Relaxed structures from a DFT study of Si on P's site in BP (F-43m)

They can include metastable forms, forms that only their symmetry keeps from distorting, and reference structures, such as a clean host or a free molecule. Many lattices were held, and may come from another functional.

A supercell with the defect (32 B, 31 P and 1 Si atoms, charge -1), relaxed in r2SCAN:
64
Lattice="0 9.0641 0 -9.0641 0 0 0 0 9.0641" pbc="T T T"
B -4.535 0.003 0
B -2.26 2.266 0
B -9.061 4.529 0
B -4.527 4.538 0.005
B -6.798 6.804 0
B -2.269 6.795 0.005
Si -7.932 1.132 1.134
P -3.4 1.132 1.134
P -5.667 3.398 1.122
P -1.134 3.398 1.147
P -7.932 5.664 1.134
P -3.4 5.664 1.134
P -5.667 7.93 1.147
P -1.134 7.93 1.122
B -2.26 0.003 2.263
B -4.535 2.266 2.263
B -0.023 2.292 2.289
B -6.798 4.529 2.263
B -2.269 4.538 2.259
B -9.061 6.804 2.263
B -4.527 6.795 2.259
B -6.772 9.041 2.289
P -5.667 1.119 3.4
P -1.134 1.144 3.4
P -7.945 3.398 3.4
P -3.401 3.396 3.398
P -5.668 5.663 3.398
P -1.132 5.665 3.398
P -7.92 7.93 3.4
P -3.399 7.932 3.398
B -9.061 0.003 4.526
B -4.527 0.007 4.535
B -6.798 2.266 4.526
B -2.269 2.262 4.535
B -9.057 4.538 4.535
B -4.532 4.532 4.529
B -6.803 6.795 4.535
B -2.263 6.801 4.529
P -7.932 1.132 5.666
P -3.4 1.132 5.666
P -5.668 3.396 5.665
P -1.132 3.396 5.667
P -7.932 5.664 5.666
P -3.4 5.664 5.666
P -5.668 7.932 5.667
P -1.132 7.932 5.665
B -6.798 0.003 6.801
B -2.269 0.007 6.793
B -9.061 2.266 6.801
B -4.527 2.261 6.793
B -6.803 4.538 6.793
B -2.263 4.532 6.798
B -9.057 6.795 6.793
B -4.532 6.801 6.798
P -5.667 1.144 7.933
P -1.134 1.119 7.933
P -7.92 3.398 7.933
P -3.399 3.396 7.934
P -5.668 5.665 7.934
P -1.132 5.663 7.934
P -7.945 7.93 7.933
P -3.401 7.932 7.934
B -6.772 2.292 9.038
B -0.023 9.041 9.038

A supercell with the defect (108 B, 107 P and 1 Si atoms, charge -1), relaxed in r2SCAN:
216
Lattice="0 13.5962 0 -13.5962 0 0 0 0 13.5962" pbc="T T T"
B -9.069 0.001 0.001
B -4.531 0.001 0
B -6.799 2.266 0
B -2.26 2.265 0.001
B -9.058 4.538 0.005
B -4.532 4.532 0
B 0.001 4.527 0.001
B -11.33 6.797 0
B -6.796 6.8 0.001
B -2.266 6.798 0
B -9.064 9.065 0
B -4.534 9.062 0.001
B 0.001 9.065 0
B -11.331 11.336 0.001
B -6.798 11.33 0
B -2.272 11.324 0.005
Si -12.464 1.132 1.134
P -7.935 1.133 1.133
P -3.396 1.133 1.133
P -10.197 3.399 1.121
P -5.665 3.398 1.133
P -1.134 3.4 1.146
P -12.464 5.661 1.133
P -7.928 5.668 1.132
P -3.403 5.668 1.134
P -10.198 7.931 1.133
P -5.665 7.931 1.133
P -1.133 7.931 1.133
P -12.463 10.2 1.133
P -7.928 10.193 1.134
P -3.403 10.194 1.132
P -10.197 12.462 1.146
P -5.665 12.464 1.133
P -1.133 12.463 1.12
B -6.798 0.001 2.266
B -2.26 0.002 2.264
B -9.069 2.265 2.265
B -4.531 2.266 2.265
B -0.025 2.293 2.291
B -11.331 4.527 2.265
B -6.798 4.532 2.266
B -2.272 4.539 2.261
B -9.064 6.798 2.266
B -4.534 6.8 2.265
B 0.001 6.798 2.266
B -11.33 9.065 2.265
B -6.796 9.062 2.265
B -2.266 9.065 2.266
B -13.594 11.336 2.264
B -9.058 11.324 2.261
B -4.531 11.331 2.266
B -11.303 13.571 2.291
P -10.197 1.12 3.4
P -5.665 1.133 3.399
P -1.133 1.146 3.399
P -12.476 3.4 3.4
P -7.935 3.396 3.397
P -3.399 3.399 3.399
P -10.2 5.662 3.397
P -5.666 5.665 3.399
P -1.133 5.664 3.399
P -12.463 7.931 3.399
P -7.932 7.931 3.399
P -3.399 7.931 3.399
P -10.197 10.198 3.399
P -5.665 10.197 3.399
P -1.13 10.201 3.396
P -12.45 12.463 3.399
P -7.932 12.463 3.399
P -3.396 12.466 3.396
B -13.594 0.002 4.526
B -9.058 0.005 4.538
B -4.531 0 4.532
B -11.331 2.265 4.526
B -6.798 2.266 4.532
B -2.272 2.261 4.538
B -13.591 4.539 4.538
B -9.065 4.531 4.531
B -4.532 4.532 4.532
B -11.33 6.798 4.532
B -6.798 6.798 4.532
B -2.265 6.799 4.532
B -9.064 9.064 4.532
B -4.531 9.065 4.532
B 0 9.065 4.532
B -11.335 11.324 4.538
B -6.797 11.331 4.531
B -2.264 11.332 4.53
P -12.463 1.133 5.662
P -7.928 1.132 5.669
P -3.403 1.134 5.669
P -10.2 3.396 5.662
P -5.666 3.399 5.665
P -1.133 3.399 5.665
P -12.465 5.668 5.669
P -7.932 5.664 5.664
P -3.399 5.665 5.665
P -10.198 7.931 5.665
P -5.665 7.931 5.665
P -1.133 7.931 5.665
P -12.462 10.194 5.669
P -7.932 10.197 5.665
P -3.398 10.198 5.664
P -10.197 12.463 5.665
P -5.665 12.463 5.665
P -1.13 12.466 5.662
B -11.33 0.001 6.797
B -6.796 0.001 6.8
B -2.266 0 6.797
B -9.064 2.266 6.798
B -4.534 2.265 6.8
B 0.001 2.266 6.797
B -11.33 4.532 6.798
B -6.798 4.532 6.798
B -2.265 4.532 6.798
B -9.064 6.798 6.798
B -4.532 6.798 6.798
B 0.001 6.8 6.8
B -11.331 9.062 6.8
B -6.798 9.065 6.798
B -2.266 9.065 6.797
B -9.064 11.331 6.798
B -4.531 11.331 6.797
B 0 11.331 6.797
P -10.198 1.133 7.931
P -5.665 1.133 7.931
P -1.133 1.133 7.931
P -12.463 3.398 7.931
P -7.932 3.399 7.931
P -3.399 3.399 7.932
P -10.198 5.664 7.931
P -5.665 5.664 7.931
P -1.133 5.665 7.932
P -12.463 7.931 7.931
P -7.932 7.931 7.931
P -3.399 7.931 7.931
P -10.198 10.197 7.932
P -5.665 10.197 7.931
P -1.133 10.197 7.931
P -12.463 12.464 7.931
P -7.932 12.463 7.932
P -3.399 12.463 7.931
B -9.064 0 9.064
B -4.534 0.001 9.062
B 0.001 0.001 9.064
B -11.33 2.266 9.065
B -6.796 2.265 9.062
B -2.266 2.266 9.064
B -9.065 4.532 9.064
B -4.532 4.532 9.064
B 0 4.532 9.064
B -11.331 6.8 9.062
B -6.798 6.798 9.064
B -2.266 6.798 9.064
B -9.064 9.065 9.064
B -4.532 9.065 9.064
B 0.001 9.062 9.062
B -11.33 11.33 9.064
B -6.798 11.331 9.064
B -2.265 11.331 9.063
P -12.464 1.133 10.201
P -7.928 1.134 10.194
P -3.403 1.132 10.194
P -10.197 3.399 10.198
P -5.665 3.399 10.198
P -1.131 3.396 10.201
P -12.462 5.668 10.194
P -7.932 5.664 10.198
P -3.398 5.664 10.198
P -10.198 7.931 10.198
P -5.665 7.931 10.198
P -1.133 7.931 10.198
P -12.465 10.193 10.194
P -7.932 10.198 10.198
P -3.399 10.197 10.198
P -10.2 12.466 10.201
P -5.666 12.463 10.198
P -1.133 12.463 10.198
B -11.331 0.001 11.335
B -6.798 0 11.33
B -2.272 0.005 11.324
B -9.058 2.261 11.324
B -4.532 2.266 11.33
B 0.001 2.265 11.335
B -11.336 4.538 11.324
B -6.798 4.532 11.331
B -2.265 4.531 11.331
B -9.065 6.798 11.331
B -4.532 6.798 11.33
B 0 6.798 11.33
B -11.33 9.065 11.33
B -6.798 9.065 11.33
B -2.265 9.064 11.33
B -13.591 11.324 11.324
B -9.065 11.331 11.331
B -4.532 11.331 11.33
P -10.197 1.145 12.463
P -5.665 1.133 12.464
P -1.134 1.12 12.463
P -12.451 3.399 12.463
P -7.932 3.399 12.464
P -3.396 3.396 12.466
P -10.197 5.664 12.464
P -5.665 5.664 12.464
P -1.131 5.662 12.466
P -12.463 7.931 12.464
P -7.932 7.931 12.464
P -3.399 7.931 12.464
P -10.2 10.2 12.466
P -5.666 10.197 12.464
P -1.133 10.198 12.463
P -12.476 12.462 12.463
P -7.935 12.466 12.466
P -3.399 12.463 12.463
B -11.304 2.292 13.57
B -0.025 13.571 13.569

A supercell with the defect (32 B, 31 P and 1 Si atoms, charge -1), relaxed in HSE06 with r2SCAN's correction to the forces for the k-mesh:
64
Lattice="0 9.0329 0 -9.0329 0 0 0 0 9.0329" pbc="T T T"
B -4.52 0.003 0
B -2.252 2.258 0
B -9.03 4.513 0
B -4.511 4.522 0.004
B -6.775 6.781 0
B -2.261 6.772 0.004
Si -7.905 1.128 1.13
P -3.389 1.128 1.131
P -5.647 3.386 1.118
P -1.131 3.386 1.143
P -7.905 5.644 1.131
P -3.389 5.644 1.131
P -5.647 7.902 1.143
P -1.131 7.902 1.118
B -2.252 0.003 2.256
B -4.52 2.258 2.255
B -0.025 2.285 2.283
B -6.775 4.513 2.255
B -2.261 4.522 2.251
B -9.03 6.781 2.256
B -4.511 6.772 2.251
B -6.748 9.008 2.283
P -5.647 1.116 3.389
P -1.131 1.14 3.389
P -7.917 3.386 3.389
P -3.39 3.384 3.387
P -5.649 5.643 3.387
P -1.129 5.645 3.387
P -7.893 7.902 3.389
P -3.388 7.904 3.387
B -9.03 0.003 4.511
B -4.511 0.007 4.519
B -6.775 2.258 4.51
B -2.261 2.254 4.519
B -9.026 4.522 4.519
B -4.516 4.516 4.514
B -6.779 6.772 4.519
B -2.256 6.777 4.514
P -7.905 1.128 5.647
P -3.389 1.127 5.647
P -5.649 3.384 5.646
P -1.128 3.384 5.648
P -7.905 5.644 5.647
P -3.389 5.644 5.647
P -5.649 7.904 5.648
P -1.129 7.904 5.646
B -6.775 0.003 6.778
B -2.261 0.007 6.769
B -9.03 2.258 6.778
B -4.511 2.254 6.769
B -6.779 4.522 6.769
B -2.255 4.516 6.775
B -9.026 6.772 6.769
B -4.516 6.778 6.775
P -5.647 1.14 7.905
P -1.131 1.116 7.905
P -7.893 3.386 7.905
P -3.388 3.384 7.907
P -5.649 5.645 7.907
P -1.128 5.643 7.907
P -7.917 7.902 7.905
P -3.39 7.904 7.907
B -6.747 2.286 9.005
B -0.024 9.008 9.006

A supercell with the defect (32 B, 31 P and 1 Si atoms, charge -1), relaxed in PBEsol with r2SCAN's correction to the forces for the k-mesh:
64
Lattice="0 9.0421 0 -9.0421 0 0 0 0 9.0421" pbc="T T T"
B -4.524 0.003 0
B -2.254 2.261 0
B -9.039 4.518 0
B -4.515 4.527 0.004
B -6.782 6.788 0
B -2.264 6.779 0.004
Si -7.913 1.129 1.131
P -3.392 1.129 1.132
P -5.653 3.39 1.12
P -1.132 3.39 1.144
P -3.392 5.65 1.132
P -7.913 5.65 1.132
P -5.652 7.91 1.144
P -1.132 7.911 1.12
B -2.254 0.003 2.258
B -4.524 2.261 2.258
B -0.025 2.288 2.285
B -6.782 4.518 2.258
B -2.264 4.527 2.254
B -9.039 6.788 2.258
B -4.515 6.778 2.254
B -6.754 9.017 2.285
P -5.652 1.117 3.392
P -1.132 1.141 3.392
P -7.925 3.39 3.392
P -3.393 3.387 3.39
P -5.655 5.649 3.39
P -1.13 5.651 3.39
P -7.901 7.911 3.392
P -3.391 7.913 3.39
B -9.039 0.003 4.515
B -4.515 0.007 4.524
B -6.782 2.261 4.515
B -2.264 2.256 4.524
B -9.035 4.527 4.524
B -4.521 4.521 4.518
B -6.786 6.779 4.524
B -2.258 6.784 4.518
P -7.913 1.129 5.653
P -3.392 1.129 5.653
P -5.655 3.387 5.652
P -1.13 3.387 5.653
P -7.913 5.65 5.653
P -3.392 5.65 5.653
P -5.655 7.913 5.653
P -1.13 7.913 5.652
B -6.782 0.003 6.785
B -2.264 0.007 6.776
B -9.039 2.261 6.785
B -4.515 2.256 6.776
B -6.786 4.527 6.776
B -2.258 4.521 6.782
B -9.035 6.778 6.776
B -4.521 6.784 6.782
P -5.653 1.141 7.913
P -1.132 1.117 7.913
P -7.901 3.39 7.913
P -3.391 3.387 7.915
P -1.13 5.649 7.915
P -5.655 5.651 7.915
P -7.925 7.91 7.913
P -3.393 7.913 7.915
B -6.754 2.288 9.014
B -0.025 9.017 9.014
